Relaxed structures: SnTaO3

Films of SnTaO3 with (100) faces were cut to different thicknesses. Each has the bulk's composition, and bare surfaces. Indices refer to the conventional cell of the ordered crystal (C2). The in-plane lattice was held at the bulk's, and all atoms relaxed.

SnTaO3 (C2), relaxed in r2SCAN+D3(BJ)-ATM:
{"group": "C2", "cell": {"a": 5.293, "b": 9.139, "c": 7.028, "beta": 103.46}, "sites": [["O", "4c", 0.0506, 0.3264, 0.3334], ["O", "4c", 0.1421, 0.0218, 0.33], ["O", "4c", 0.15, 0.6264, 0.3389], ["Sn", "2a", 0, 0.3273, 0], ["Sn", "2a", 0, 0.9933, 0], ["Ta", "2b", 0, 0.1596, 0.5], ["Ta", "2b", 0, 0.4987, 0.5]]}

The (100) surface of SnTaO3 (C2), 5.2 Å film, relaxed in r2SCAN:
20
Lattice="9.1791 0 0 0 7.0478 0 0 0 17.1658" pbc="T T F"
O 0.522 3.013 5.284
O 4.988 3.739 6.699
Sn 4.31 5.779 6.652
Ta 0.022 2.729 6.906
O 7.497 1.665 7.081
O 7.869 4.151 7.415
O 1.13 1.274 7.703
Ta 6.305 3.189 7.828
Sn 6.844 6.887 8.19
O 1.162 3.692 8.267
O 5.751 1.556 8.899
Sn 2.254 5.408 8.975
Ta 1.715 2.058 9.338
O 5.72 3.973 9.462
O 3.28 1.097 9.75
O 2.907 3.582 10.084
Ta 4.611 2.518 10.259
O 0.399 1.509 10.467
Sn 8.9 6.516 10.514
O 5.111 2.235 11.882

The (100) surface of SnTaO3 (C2), 5.2 Å film, relaxed in PBEsol:
20
Lattice="9.1984 0 0 0 7.0415 0 0 0 17.1658" pbc="T T F"
O 0.519 3.052 5.31
O 5.01 3.73 6.668
Sn 4.346 5.772 6.677
Ta 0.011 2.75 6.933
O 7.512 1.678 7.075
O 7.877 4.168 7.445
O 1.11 1.281 7.71
Ta 6.312 3.184 7.824
Sn 6.884 6.864 8.18
O 1.153 3.701 8.292
O 5.753 1.542 8.873
Sn 2.285 5.42 8.986
Ta 1.713 2.059 9.342
O 5.71 3.962 9.456
O 3.278 1.075 9.721
O 2.913 3.565 10.091
Ta 4.61 2.493 10.232
O 0.41 1.513 10.497
Sn 8.945 6.513 10.489
O 5.118 2.191 11.856

The (100) surface of SnTaO3 (C2), 5.2 Å film, relaxed in r2SCAN+D3(BJ)-ATM:
20
Lattice="9.142 0 0 0 7.0275 0 0 0 17.1658" pbc="T T F"
O 0.538 2.999 5.281
O 4.95 3.724 6.705
Sn 4.279 5.768 6.653
Ta 0.029 2.718 6.901
O 7.468 1.654 7.076
O 7.837 4.142 7.398
O 1.136 1.266 7.705
Ta 6.277 3.179 7.823
Sn 6.814 6.857 8.187
O 1.157 3.684 8.267
O 5.728 1.549 8.899
Sn 2.243 5.403 8.979
Ta 1.706 2.053 9.343
O 5.707 3.966 9.461
O 3.266 1.091 9.768
O 2.897 3.578 10.089
Ta 4.6 2.514 10.265
O 0.379 1.509 10.461
Sn 8.85 6.492 10.513
O 5.109 2.233 11.885

The (100) surface of SnTaO3 (C2), 7.7 Å film, relaxed in r2SCAN:
30
Lattice="9.1791 0 0 0 7.0478 0 0 0 19.7447" pbc="T T F"
O 0.919 3.454 5.91
O 4.947 4.245 6.401
O 7.47 1.942 6.835
Sn 4.334 6.276 6.92
Ta 9.13 2.953 7.25
O 7.658 4.423 7.31
Ta 6.043 3.182 7.384
O 4.902 1.743 8.01
Sn 7.223 6.353 8.037
O 0.945 1.541 8.169
O 0.435 3.798 9.002
O 5.882 3.724 9.22
O 3.068 3.542 9.666
Ta 1.477 2.324 9.872
Ta 4.6 2.324 9.872
Sn 0.358 5.848 9.872
Sn 3.365 5.848 9.872
O 3.068 1.106 10.079
O 5.882 0.923 10.525
O 0.435 0.849 10.743
O 0.945 3.106 11.576
O 4.902 2.905 11.735
Sn 7.223 5.342 11.708
O 7.658 0.224 12.434
Ta 6.043 1.465 12.36
Ta 9.13 1.695 12.495
Sn 4.334 5.42 12.824
O 7.47 2.705 12.91
O 4.947 0.402 13.344
O 0.919 1.193 13.834

The (100) surface of SnTaO3 (C2), 7.7 Å film, relaxed in PBEsol:
30
Lattice="9.1984 0 0 0 7.0415 0 0 0 19.7447" pbc="T T F"
O 0.879 3.384 5.89
O 4.973 4.275 6.405
O 7.458 1.935 6.879
Sn 4.387 6.315 6.95
Ta 9.127 2.932 7.266
O 7.686 4.428 7.34
Ta 6.061 3.222 7.416
O 4.912 1.762 8.007
Sn 7.243 6.388 8.073
O 0.913 1.515 8.191
O 0.473 3.806 8.98
O 5.878 3.746 9.254
O 3.071 3.543 9.681
Ta 1.479 2.322 9.872
Ta 4.599 2.322 9.872
Sn 0.386 5.842 9.872
Sn 3.411 5.842 9.872
O 3.071 1.1 10.064
O 5.878 0.897 10.49
O 0.473 0.837 10.765
O 0.913 3.128 11.553
O 4.912 2.881 11.738
Sn 7.243 5.297 11.671
Ta 6.061 1.421 12.328
O 7.686 0.215 12.405
Ta 9.127 1.711 12.479
Sn 4.387 5.37 12.794
O 7.458 2.708 12.866
O 4.973 0.369 13.339
O 0.879 1.259 13.855

The (100) surface of SnTaO3 (C2), 7.7 Å film, relaxed in r2SCAN+D3(BJ)-ATM:
30
Lattice="9.142 0 0 0 7.0275 0 0 0 19.7447" pbc="T T F"
O 0.94 3.451 5.917
O 4.911 4.232 6.404
O 7.443 1.931 6.827
Sn 4.291 6.262 6.924
Ta 9.101 2.945 7.245
O 7.63 4.416 7.297
Ta 6.019 3.175 7.38
O 4.884 1.733 8.012
Sn 7.186 6.344 8.036
O 0.946 1.532 8.168
O 0.426 3.787 9.001
O 5.87 3.715 9.218
O 3.058 3.534 9.659
Ta 1.471 2.317 9.872
Ta 4.589 2.317 9.872
Sn 0.349 5.831 9.872
Sn 3.345 5.831 9.872
O 3.058 1.1 10.086
O 5.87 0.919 10.527
O 0.426 0.847 10.743
O 0.946 3.102 11.577
O 4.884 2.901 11.733
Sn 7.186 5.317 11.709
O 7.63 0.218 12.447
Ta 6.019 1.459 12.365
Ta 9.101 1.689 12.499
Sn 4.291 5.399 12.821
O 7.443 2.703 12.918
O 4.911 0.402 13.341
O 0.94 1.183 13.828

The (100) surface of SnTaO3 (C2), 10.3 Å film, relaxed in r2SCAN:
40
Lattice="9.1791 0 0 0 7.0478 0 0 0 22.3237" pbc="T T F"
O 0.975 3.75 6.047
O 4.971 4.185 6.253
O 7.534 2.072 6.607
Sn 4.39 6.2 6.815
Ta 6.064 3.128 7.251
Ta 9.131 3.063 7.256
O 7.608 4.436 7.395
O 4.975 1.696 7.975
O 0.99 1.605 8.067
Sn 6.909 5.975 8.618
O 5.846 3.748 9.109
O 0.349 3.762 9.119
O 3.049 3.508 9.585
Sn 3.099 5.769 9.59
Ta 1.479 2.27 9.798
Ta 4.629 2.274 9.817
O 3.064 1.074 10.002
Sn 0.158 5.743 10.278
O 0.287 0.938 10.686
O 5.789 1.013 10.674
O 1.199 3.034 11.649
O 4.877 3.11 11.637
Sn 4.747 5.352 12.045
O 7.653 2.973 12.322
Ta 0.04 1.774 12.506
Ta 6.068 1.778 12.526
O 7.639 0.539 12.739
Sn 7.688 5.326 12.733
O 1.256 0.3 13.215
O 4.938 0.286 13.205
Sn 2.319 5.12 13.706
O 0.386 2.351 14.349
O 5.58 2.442 14.257
O 3.018 6.659 14.928
Ta 1.474 0.92 15.072
Ta 4.541 0.984 15.068
Sn 8.98 4.895 15.509
O 2.945 1.975 15.717
O 0.382 6.91 16.071
O 5.565 0.298 16.277

The (100) surface of SnTaO3 (C2), 10.3 Å film, relaxed in PBEsol:
40
Lattice="9.1984 0 0 0 7.0415 0 0 0 22.3237" pbc="T T F"
O 0.951 3.83 6.072
O 5.008 4.228 6.249
O 7.552 2.144 6.583
Sn 4.449 6.245 6.847
Ta 9.136 3.115 7.279
Ta 6.09 3.174 7.268
O 7.615 4.471 7.481
O 5.014 1.716 7.977
O 0.986 1.649 8.062
Sn 6.849 5.954 8.79
O 0.365 3.796 9.142
O 5.837 3.767 9.144
O 3.061 3.514 9.606
Sn 3.106 5.78 9.568
Ta 1.483 2.286 9.799
Ta 4.637 2.273 9.821
O 3.066 1.078 9.984
Sn 0.174 5.728 10.327
O 0.297 0.95 10.681
O 5.79 0.991 10.67
O 4.897 3.094 11.642
O 1.191 3.053 11.653
Sn 4.773 5.357 11.996
O 7.665 2.966 12.34
Ta 0.038 1.771 12.502
Ta 6.082 1.758 12.525
O 7.66 0.529 12.718
Sn 7.705 5.305 12.756
O 4.964 0.248 13.182
O 1.238 0.277 13.179
Sn 2.25 5.131 13.534
O 0.415 2.328 14.347
O 5.585 2.395 14.261
O 3.016 6.614 14.843
Ta 4.537 0.929 15.044
Ta 1.491 0.869 15.056
Sn 9.049 4.84 15.476
O 2.953 1.9 15.741
O 0.408 6.857 16.075
O 5.55 0.214 16.252

The (100) surface of SnTaO3 (C2), 10.3 Å film, relaxed in r2SCAN+D3(BJ)-ATM:
40
Lattice="9.142 0 0 0 7.0275 0 0 0 22.3237" pbc="T T F"
O 0.994 3.764 6.064
O 4.94 4.179 6.259
O 7.509 2.074 6.6
Sn 4.351 6.195 6.82
Ta 6.04 3.126 7.251
Ta 9.101 3.066 7.257
O 7.579 4.438 7.393
O 4.955 1.691 7.975
O 0.992 1.603 8.065
Sn 6.873 5.971 8.626
O 5.831 3.739 9.113
O 0.337 3.752 9.127
O 3.038 3.499 9.579
Sn 3.079 5.758 9.594
Ta 1.472 2.263 9.798
Ta 4.617 2.266 9.817
O 3.053 1.065 10.01
Sn 0.151 5.727 10.283
O 0.279 0.937 10.686
O 5.778 1.006 10.671
O 4.85 3.099 11.638
O 1.206 3.029 11.652
Sn 4.722 5.336 12.04
O 7.624 2.971 12.314
Ta 0.046 1.77 12.507
Ta 6.043 1.773 12.525
O 7.609 0.537 12.745
Sn 7.65 5.305 12.73
O 1.26 0.297 13.21
O 4.908 0.284 13.197
Sn 2.302 5.092 13.698
O 0.384 2.344 14.349
O 5.563 2.433 14.259
O 3.008 6.625 14.931
Ta 1.469 0.909 15.072
Ta 4.53 0.969 15.067
Sn 8.922 4.868 15.503
O 2.938 1.961 15.724
O 0.369 6.884 16.065
O 5.565 0.271 16.26
